Trigonal HfSiC2 from first principles

This crystal was derived from TiSiC2 (P3m1; itself made from SiC by substitution) by replacing Ti by Hf.

How was it computed?
The geometry is from PBE (GPAW, 550 eV cutoff) under symmetry constraints. Single-point runs followed with r2SCAN (VASP). Values from the machine-learned potential SevenNet-0 and optB86b-vdW (VASP) follow a separate relaxation.

Computing times, on virtual CPUs of a shared server
Method | k-points | One run
PBE (GPAW) | 13×13×4 | 3.1 min on 2 CPUs
optB86b-vdW (VASP) | 13×13×4 | not given
r2SCAN (VASP) | 13×13×4 | not given
SevenNet-0 | n/a | under 1 s on 1 CPU
One run is the wall time to compute the 8-atom cell from scratch, at fixed geometry with those k-points, plus any analysis of its bands, orbitals and charges, which differs between methods.

The formation energy's elemental references include diamond-cubic C. In r2SCAN, the conduction edge lies off the points of symmetry and was only roughly located, which at times puts the electron mass 10% or more off. In PBE, the valence edge lies off the points of symmetry and was only roughly located, which at times puts the hole mass 10% or more off.

What does the calculation predict?
Property | Method and value
Band gap (eV) | PBE gives 0.89, r2SCAN gives 1.16, optB86b-vdW gives 0.85
Formation energy (eV/atom) | PBE gives −0.089, SevenNet-0 gives −0.203, optB86b-vdW gives −0.135
Volume per atom (Å³) | PBE gives 13.37, SevenNet-0 gives 13.03, optB86b-vdW gives 13.14
Bulk modulus (GPa) | SevenNet-0 gives 202
Harmonic-mean electron mass (m_e) | r2SCAN gives 0.643
Harmonic-mean hole mass (m_e) | PBE gives 0.87, r2SCAN gives 0.93

In PBE the gap is indirect; the valence edge is mainly C p and Hf d; the conduction edge is mainly Hf d.

What is known of its stability?
At 0 K, SevenNet-0 finds no imaginary vibration in a supercell of 32 atoms.

Where are the atoms?
The crystal is trigonal (P3m1). Its primitive cell in extended XYZ format, in Å:
8
Lattice="3.341 0 0 -1.6705 2.8934 0 0 0 11.0608" pbc="T T T"
C 0 0 8.611
C 1.67 0.964 2.472
C 0 1.929 5.561
C 0 1.929 11.055
Si 0 0 10.473
Si 0 1.929 1.921
Hf 1.67 0.964 4.711
Hf 0 1.929 7.756

Hf has 4 C at 2.11 to 2.24 Å; Si has 4 C at 1.86 to 2.01 Å.